Relaxed structures: RbLaS2

In RbLaS2, every S atom was replaced by O or Se. Each began in the structure of RbLaS2, and the atoms and the lattice relaxed within its symmetry.

RbLaS2 (R-3m), relaxed in LDA (VASP):
{"group": "R-3m", "cell": {"a": 4.232, "c": 22.272}, "sites": [["La", "3b", 0, 0, 0.5], ["Rb", "3a", 0, 0, 0], ["S", "6c", 0, 0, 0.2339]]}

RbLaS2 (R-3m), relaxed in LAK (VASP):
{"group": "R-3m", "cell": {"a": 4.349, "c": 22.986}, "sites": [["La", "3b", 0, 0, 0.5], ["Rb", "3a", 0, 0, 0], ["S", "6c", 0, 0, 0.2338]]}

RbLaO2 (R-3m), relaxed in LAK (VASP):
{"group": "R-3m", "cell": {"a": 3.767, "c": 19.727}, "sites": [["La", "3b", 0, 0, 0.5], ["O", "6c", 0, 0, 0.2278], ["Rb", "3a", 0, 0, 0]]}

RbLaSe2 (R-3m), relaxed in PBEsol (Quantum ESPRESSO):
{"group": "R-3m", "cell": {"a": 4.41, "c": 23.513}, "sites": [["La", "3b", 0, 0, 0.5], ["Rb", "3a", 0, 0, 0], ["Se", "6c", 0, 0, 0.2344]]}

RbLaSe2 (R-3m), relaxed in LDA (VASP):
{"group": "R-3m", "cell": {"a": 4.372, "c": 23.126}, "sites": [["La", "3b", 0, 0, 0.5], ["Rb", "3a", 0, 0, 0], ["Se", "6c", 0, 0, 0.2352]]}

RbLaSe2 (R-3m), relaxed in LAK (VASP):
{"group": "R-3m", "cell": {"a": 4.509, "c": 23.907}, "sites": [["La", "3b", 0, 0, 0.5], ["Rb", "3a", 0, 0, 0], ["Se", "6c", 0, 0, 0.2351]]}

RbLaSe2 (R-3m), held on the lattice of RbLaS2, relaxed in PBEsol (Quantum ESPRESSO):
{"group": "R-3m", "cell": {"a": 4.267, "c": 22.628}, "sites": [["La", "3b", 0, 0, 0.5], ["Rb", "3a", 0, 0, 0], ["Se", "6c", 0, 0, 0.2376]]}

RbLaSe2 (R-3m), held on the lattice of RbLaS2, relaxed in LDA (VASP):
{"group": "R-3m", "cell": {"a": 4.232, "c": 22.271}, "sites": [["La", "3b", 0, 0, 0.5], ["Rb", "3a", 0, 0, 0], ["Se", "6c", 0, 0, 0.2383]]}

RbLaSe2 (R-3m), held on the lattice of RbLaS2, relaxed in LAK (VASP):
{"group": "R-3m", "cell": {"a": 4.348, "c": 22.987}, "sites": [["La", "3b", 0, 0, 0.5], ["Rb", "3a", 0, 0, 0], ["Se", "6c", 0, 0, 0.2382]]}
